Relaxed structures: Cu2Zn3

Films of Cu2Zn3 with (100) faces were cut to different thicknesses. Each has the bulk's composition, and bare surfaces. The in-plane lattice was held at the bulk's, and all atoms relaxed.

Cu2Zn3 (Fdd2), relaxed in PBEsol (our DFT code):
{"group": "Fdd2", "cell": {"a": 8.691, "b": 12.325, "c": 4.722}, "sites": [["Cu", "16b", 0.0269, 0.299, 0.501], ["Zn", "8a", 0, 0, 0.9462], ["Zn", "16b", 0.0455, 0.3987, 0.9643]]}

Cu2Zn3 (Fdd2), relaxed in optB88-vdW (SIESTA):
{"group": "Fdd2", "cell": {"a": 8.847, "b": 12.486, "c": 4.758}, "sites": [["Cu", "16b", 0.0269, 0.2993, 0.4984], ["Zn", "8a", 0, 0, 0.9487], ["Zn", "16b", 0.0435, 0.3988, 0.9656]]}

The (100) surface of Cu2Zn3 (Fdd2), 4.3 Å film, relaxed in r2SCAN (our DFT code):
10
Lattice="4.7451 0 0 -2.3725 6.1843 0 0 0 15.9639" pbc="T T F"
Zn 1.261 1.784 6.747
Zn -1.069 3.092 6.686
Zn 1.346 4.4 6.747
Cu 3.653 0.648 7.065
Cu -1.046 5.537 7.065
Cu 2.513 2.444 8.899
Cu 0.094 3.74 8.899
Zn 0.16 1.308 9.217
Zn 2.447 4.877 9.217
Zn 2.49 0 9.277

The (100) surface of Cu2Zn3 (Fdd2), 4.3 Å film, relaxed in PBEsol (our DFT code):
10
Lattice="4.7218 0 0 -2.3609 6.1625 0 0 0 15.9639" pbc="T T F"
Zn 1.249 1.777 6.748
Zn -1.064 3.081 6.679
Zn 1.344 4.386 6.748
Cu 3.631 0.647 7.078
Cu -1.037 5.516 7.078
Cu 2.504 2.434 8.886
Cu 0.089 3.728 8.886
Zn 0.164 1.305 9.216
Zn 2.43 4.858 9.216
Zn 2.477 0 9.284

The (100) surface of Cu2Zn3 (Fdd2), 4.3 Å film, relaxed in optB88-vdW (SIESTA):
10
Lattice="4.7585 0 0 -2.3793 6.2423 0 0 0 15.9639" pbc="T T F"
Zn -1.072 3.121 6.629
Zn 1.262 1.799 6.72
Zn 1.352 4.444 6.72
Cu 3.667 0.65 7.066
Cu -1.053 5.593 7.066
Cu 2.516 2.471 8.898
Cu 0.098 3.771 8.898
Zn 0.163 1.322 9.244
Zn 2.451 4.92 9.244
Zn 2.497 0 9.335

The (100) surface of Cu2Zn3 (Fdd2), 6.5 Å film, relaxed in r2SCAN (our DFT code) (doubtful: the cells may differ in a second way, such as a distortion that only some of them made, so their differences needn't come from the stated change):
15
Lattice="4.7451 0 0 -2.3725 6.1843 0 0 0 18.1368" pbc="T T F"
Zn 1.216 4.95 6.725
Zn 1.231 2.376 6.757
Zn -1.14 3.652 6.785
Cu 3.594 1.196 6.981
Cu -1.153 6.119 7.001
Cu 2.627 2.467 9.048
Zn 2.679 0 9.068
Zn 0.28 1.296 9.06
Cu 0.254 3.717 9.089
Zn 2.653 4.888 9.077
Cu 1.22 0.065 11.136
Cu 1.221 4.988 11.156
Zn 3.589 1.234 11.412
Zn 1.232 2.533 11.352
Zn -1.141 3.808 11.38

The (100) surface of Cu2Zn3 (Fdd2), 6.5 Å film, relaxed in PBEsol (our DFT code) (doubtful: the cells may differ in a second way, such as a distortion that only some of them made, so their differences needn't come from the stated change):
15
Lattice="4.7218 0 0 -2.3609 6.1625 0 0 0 18.1368" pbc="T T F"
Zn 1.206 4.938 6.73
Zn 1.225 2.372 6.777
Zn -1.138 3.642 6.797
Cu 3.571 1.196 6.991
Cu -1.153 6.101 7
Zn 2.665 0 9.068
Zn 0.285 1.288 9.064
Cu 2.627 2.46 9.06
Cu 0.266 3.703 9.077
Zn 2.646 4.875 9.073
Cu 1.208 0.061 11.137
Cu 1.211 4.967 11.146
Zn 1.223 2.521 11.34
Zn 3.567 1.224 11.406
Zn -1.136 3.79 11.359

The (100) surface of Cu2Zn3 (Fdd2), 6.5 Å film, relaxed in optB88-vdW (SIESTA) (doubtful: the cells may differ in a second way, such as a distortion that only some of them made, so their differences needn't come from the stated change):
15
Lattice="4.7585 0 0 -2.3793 6.2423 0 0 0 18.1368" pbc="T T F"
Zn 1.235 2.417 6.732
Zn -1.153 3.707 6.724
Zn 1.225 5.017 6.677
Cu 3.598 1.232 6.97
Cu -1.159 6.199 6.956
Cu 0.264 3.751 9.039
Zn 2.668 4.934 9.046
Zn 2.68 0 9.068
Zn 0.288 1.308 9.091
Cu 2.643 2.491 9.098
Cu 1.22 0.044 11.181
Cu 1.219 5.01 11.167
Zn 1.226 2.535 11.413
Zn -1.145 3.825 11.405
Zn 3.605 1.225 11.46

The (100) surface of Cu2Zn3 (Fdd2), 8.7 Å film, relaxed in r2SCAN (our DFT code):
20
Lattice="4.7451 0 0 -2.3725 6.1843 0 0 0 20.3097" pbc="T T F"
Zn -1.074 3.099 6.609
Zn 1.28 1.797 6.654
Zn 1.32 4.401 6.652
Cu 3.645 0.634 7.129
Cu -1.041 5.563 7.132
Cu 2.58 2.42 8.847
Cu 0.031 3.752 8.845
Zn 0.249 1.296 9.093
Zn 2.364 4.874 9.094
Zn 0.12 6.178 9.357
Zn 1.307 3.086 10.953
Zn 3.55 1.782 11.216
Zn -0.937 4.388 11.217
Cu 1.218 0.66 11.465
Cu 1.394 5.512 11.462
Cu 0.145 2.471 13.177
Cu 2.458 3.726 13.181
Zn 0.112 0.007 13.7
Zn 2.507 1.309 13.658
Zn 0.094 4.89 13.656

The (100) surface of Cu2Zn3 (Fdd2), 8.7 Å film, relaxed in PBEsol (our DFT code):
20
Lattice="4.7218 0 0 -2.3609 6.1625 0 0 0 20.3097" pbc="T T F"
Zn -1.068 3.087 6.612
Zn 1.27 1.788 6.663
Zn 1.319 4.386 6.661
Cu 3.624 0.633 7.142
Cu -1.033 5.54 7.145
Cu 2.57 2.411 8.843
Cu 0.028 3.741 8.842
Zn 0.252 1.292 9.098
Zn 2.348 4.858 9.1
Zn 0.119 6.157 9.366
Zn 1.3 3.076 10.944
Zn 3.528 1.777 11.21
Zn -0.929 4.374 11.211
Cu 1.209 0.659 11.468
Cu 1.389 5.493 11.466
Cu 0.147 2.459 13.165
Cu 2.443 3.714 13.168
Zn 2.499 1.305 13.648
Zn 0.089 4.87 13.647
Zn 0.112 0.006 13.698

The (100) surface of Cu2Zn3 (Fdd2), 8.7 Å film, relaxed in optB88-vdW (SIESTA):
20
Lattice="4.7585 0 0 -2.3793 6.2423 0 0 0 20.3097" pbc="T T F"
Zn -1.072 3.122 6.548
Zn 1.285 1.801 6.58
Zn 1.326 4.437 6.584
Cu 3.658 0.632 7.081
Cu -1.046 5.61 7.084
Cu 2.574 2.457 8.827
Cu 0.041 3.787 8.829
Zn 0.239 1.314 9.073
Zn 2.377 4.93 9.08
Zn 2.497 0.001 9.341
Zn 1.308 3.122 10.969
Zn 3.567 1.809 11.229
Zn -0.951 4.435 11.237
Cu 1.231 0.666 11.481
Cu 1.385 5.578 11.483
Cu 0.143 2.489 13.225
Cu 2.468 3.753 13.229
Zn 2.516 1.316 13.726
Zn 0.096 4.922 13.73
Zn 0.118 0 13.761
